Relaxed structures: HfCoSi

In HfCoSi, every Co atom was replaced by Ni, Ru or W. Each began in the structure of HfCoSi, and the atoms and the lattice relaxed within its symmetry.

HfRuSi (F-43m), held on the lattice of HfCoSi, relaxed in PBEsol (VASP):
{"group": "F-43m", "cell": {"a": 5.718}, "sites": [["Hf", "4d", 0.25, 0.25, 0.75], ["Ru", "4a", 0, 0, 0], ["Si", "4c", 0.25, 0.25, 0.25]]}
